Crystal record: SrAlGaS4 (I222)

SrAlGaS4 was derived from BaAl2S4 (I422) by replacing Ba by Sr, then replacing 50% of the Al by Ga in an ordered pattern.

Our DFT code relaxed the cell in HSE06, with our DFT code's soft PAW datasets, plane waves to 420 eV, Gaussian smearing of 0.02 eV. That geometry also served for mBJ (VASP). A copy was also relaxed with r2SCAN (our DFT code) and the machine-learned potential PET-OMat-S.

Computing times, on virtual CPUs of a shared AMD EPYC server
Method | k-points | One run
HSE06 (our DFT code) | 5×5×5 | 70 s on 2 CPUs
r2SCAN (our DFT code) | 5×5×5 | 35 s on 1 CPU
mBJ (VASP) | 5×5×5 | not given
LMBJ (VASP) | 5×5×5 | not given
DD-RSH-CAM (VASP) | 3×3×3 | not given
HSE06+BSE (VASP) | 7×7×7 | not given
PET-OMat-S | n/a | under 1 s on 1 CPU
One run is the wall time to compute the 7-atom cell from scratch, at fixed geometry with those k-points, plus any analysis of its bands, orbitals and charges, which differs between methods. One run of DD-RSH-CAM (VASP) leaves out the run for its permittivity. The time of a method with +BSE in its name includes its semilocal bands and screening, but not the run whose gap it borrows.

The formation energy's elemental references include the S8 molecule.

data_SrAlGaS4
_symmetry_space_group_name_H-M 'I222'
_symmetry_Int_Tables_number 23
_cell_length_a 5.935
_cell_length_b 7.457
_cell_length_c 7.524
_cell_angle_alpha 90
_cell_angle_beta 90
_cell_angle_gamma 90
loop_
_atom_site_label
_atom_site_fract_x
_atom_site_fract_y
_atom_site_fract_z
Ga1 0 0.5 0
Al1 0 0 0.5
S1 0.2534 0.3363 0.1614
Sr1 0 0 0

Property | Method and value
Band gap (eV) | HSE06 gives 4.47, r2SCAN gives 3.83, mBJ gives 4.41
Formation energy (eV/atom) | HSE06 gives −1.451, r2SCAN gives −1.533, PET-OMat-S gives −1.299
Volume per atom (Å³) | HSE06 gives 23.78, r2SCAN gives 23.70, PET-OMat-S gives 24.15
Bulk modulus (GPa) | PET-OMat-S gives 36
Harmonic-mean electron mass (m_e) | mBJ gives 0.535
Shear modulus (GPa) | PET-OMat-S gives 21
Debye temperature from elasticity (K) | PET-OMat-S gives 298

In HSE06 the gap is indirect. Excitons were added by the Bethe-Salpeter equation (HSE06+BSE, in VASP), on PBEsol bands moved rigidly to the gap of HSE06. In tests, such excitons' binding energies lay up to 35% above those of published calculations. The ions are held still. In a polar crystal their screening weakens the real binding, at times severalfold if it is well under 1 eV. The equation's k-mesh and limited bands can put its refractive index 5% off, or 10% near the absorption edge. HSE06's gap is often 1 to 3 eV too narrow in a wide-gap crystal, and about 1 eV in a thin film, which puts the excitons too low by as much, and an index up to 15% too high. In HSE06+BSE, the lowest direct exciton's binding energy is 0.32 eV and the mean refractive index at 589 nm is 2.39. The binding energy counts from the smallest direct gap, and that exciton is dark or weak.

At 0 K, HSE06 finds no imaginary vibration at the zone centre.